Relaxed structures: Cs2CuInBr6

Biaxial strain was applied to Cs2CuInBr6 in the (110) plane. Positive strain is tensile. Indices refer to the conventional cell of the ordered crystal (I4/mmm). The atoms and the rest of the lattice relaxed, so that the only stress is the imposed one.

Cs2CuInBr6 (I4/mmm), -0.75% biaxial strain in the (110) plane, relaxed in PBE (GPAW):
{"group": "Fmmm", "cell": {"a": 10.574, "b": 11.365, "c": 11.516}, "sites": [["Br", "8g", 0.2221, 0, 0.5], ["Br", "8h", 0, 0.2353, 0], ["Br", "8i", 0, 0, 0.233], ["Cs", "8f", 0.25, 0.25, 0.25], ["Cu", "4b", 0, 0, 0.5], ["In", "4a", 0, 0, 0]]}

Cs2CuInBr6 (I4/mmm), +0.75% biaxial strain in the (110) plane, relaxed in PBE (GPAW):
{"group": "Fmmm", "cell": {"a": 10.734, "b": 11.394, "c": 11.537}, "sites": [["Br", "8g", 0.2195, 0, 0.5], ["Br", "8h", 0, 0.2343, 0], ["Br", "8i", 0, 0, 0.232], ["Cs", "8f", 0.25, 0.25, 0.25], ["Cu", "4b", 0, 0, 0.5], ["In", "4a", 0, 0, 0]]}

Cs2CuInBr6 (I4/mmm), +1.5% biaxial strain in the (110) plane, relaxed in PBE (GPAW):
{"group": "Fmmm", "cell": {"a": 10.814, "b": 11.338, "c": 11.623}, "sites": [["Br", "8g", 0.2181, 0, 0.5], ["Br", "8h", 0, 0.2348, 0], ["Br", "8i", 0, 0, 0.2305], ["Cs", "8f", 0.25, 0.25, 0.25], ["Cu", "4b", 0, 0, 0.5], ["In", "4a", 0, 0, 0]]}

Cs2CuInBr6 (I4/mmm), +1.5% biaxial strain in the (110) plane, other dimensions held, relaxed in PBE (GPAW):
{"group": "Fmmm", "cell": {"a": 10.814, "b": 11.451, "c": 11.623}, "sites": [["Br", "8g", 0.2174, 0, 0.5], ["Br", "8h", 0, 0.2326, 0], ["Br", "8i", 0, 0, 0.23], ["Cs", "8f", 0.25, 0.25, 0.25], ["Cu", "4b", 0, 0, 0.5], ["In", "4a", 0, 0, 0]]}
